Crystal record: NaLiMnF4 (P4122)

The starting structure is that of Li2FeF4 (P4122), with Fe replaced by Mn, and the Li on one of its sites replaced by Na.

Method
VASP relaxed the atoms and the lattice in PBE+U, with PBE PAW potentials (Li_sv, F, Na_pv, Mn_pv), a 520 eV cutoff, Gaussian smearing of 0.05 eV, U = 3.9 eV on Mn d and 4×4×3 k-points along the computed cell's own vectors. r2SCAN was run once at that geometry, with no U, from the same starting spins. The spins are collinear and spin–orbit coupling is left out, so no moment has an orbital part. An atom's moment is the part within a sphere round it, so the atoms' moments needn't add up to the cell's. In a test, such moments on V to Ni lay typically 0.2 to 0.4 μB from measured ordered moments. In a test, a search of spin orders like the one below ended with antiparallel spins for three in four known antiferromagnets, and with parallel ones for seven in eight ferromagnets.

Computing times, on virtual CPUs of a shared server
Method | k-points | Work | Runs | Total CPU time
PBE+U (VASP) | 4×4×3 | 1 cell of 28 atoms, relaxed | 6 | 2.9 h
r2SCAN (VASP) | 4×4×3 | 1 cell of 28 atoms, fixed geometry | 1 | 58 min
A total includes any relaxation, mostly from another method's geometry, and further runs for band edges, spin states, other properties or references, whose cells and meshes can differ.

The PBE+U formation energy is against the pure elements, each relaxed by the same method but with no U on Mn. It includes the fitted corrections of Wang et al. (2021) that the Materials Project uses: −0.462 eV for each F and −1.668 eV for each Mn. In a test on known compounds, such values lay typically 0.05 eV per atom from measured enthalpies, and over 0.18 in one case of ten. It doesn't show whether the crystal is stable against other compounds.

Structure
The crystal is tetragonal (P4122). Its 28-atom cell in extended XYZ format, in Å:
28
Lattice="6.3671 0 0 0 6.3671 0 0 0 8.9522" pbc="T T T"
Li 1.559 1.559 3.357
Li 1.559 4.808 1.119
Li 4.808 1.559 5.595
Li 4.808 4.808 7.833
F 0.086 1.499 6.799
F 0.086 4.868 6.63
F 1.499 0.086 8.868
F 1.499 6.281 4.56
F 1.486 3.175 0.06
F 1.486 3.192 4.416
F 3.175 1.486 6.654
F 3.175 4.881 6.775
F 3.192 1.486 2.298
F 3.192 4.881 2.178
F 4.881 3.192 4.536
F 4.881 3.175 8.892
F 4.868 6.281 4.392
F 4.868 0.086 0.084
F 6.281 1.499 2.154
F 6.281 4.868 2.322
Na 1.687 3.184 6.714
Na 3.184 1.687 0
Na 3.184 4.68 4.476
Na 4.68 3.184 2.238
Mn 0 1.679 0
Mn 0 4.688 4.476
Mn 1.679 0 6.714
Mn 4.688 0 2.238

Spin moments in μB, in the same order of atoms:
PBE+U: 0.00 0.00 0.00 0.00 0.00 0.00 0.00 0.00 0.02 0.02 −0.02 −0.02 −0.02 −0.02 0.02 0.02 0.00 0.00 0.00 0.00 0.00 0.00 0.00 0.00 4.67 4.67 −4.67 −4.67
r2SCAN: 0.00 0.00 0.00 0.00 0.00 0.00 0.00 0.00 0.04 0.04 −0.04 −0.04 −0.04 −0.04 0.04 0.04 0.00 0.00 0.00 0.00 0.00 0.00 0.00 0.00 4.61 4.61 −4.61 −4.61

Results
Net spin moment of the 28-atom cell: PBE+U gives 0.00 μB, r2SCAN gives 0.00 μB
Formation energy: PBE+U gives −3.009 eV/atom
Volume: PBE+U gives 12.96 Å³ per atom

In PBE+U the state given has antiparallel spins that cancel, and a gap at the computed k-points. Its spins started with sizes of 5 μB on Mn. The crystal was first relaxed from a start with parallel spins, and two other patterns of signs were then tried at that geometry. The lower lay 2 meV per atom of Mn below the first state, so it was relaxed in its turn and is the one given. The first had parallel spins, with a net moment of 20.00 μB for this cell. So small a difference leaves the true order open. The relaxation kept the symmetry of the atoms and their starting spins. Any distortions of under 0.02 Å were then averaged out.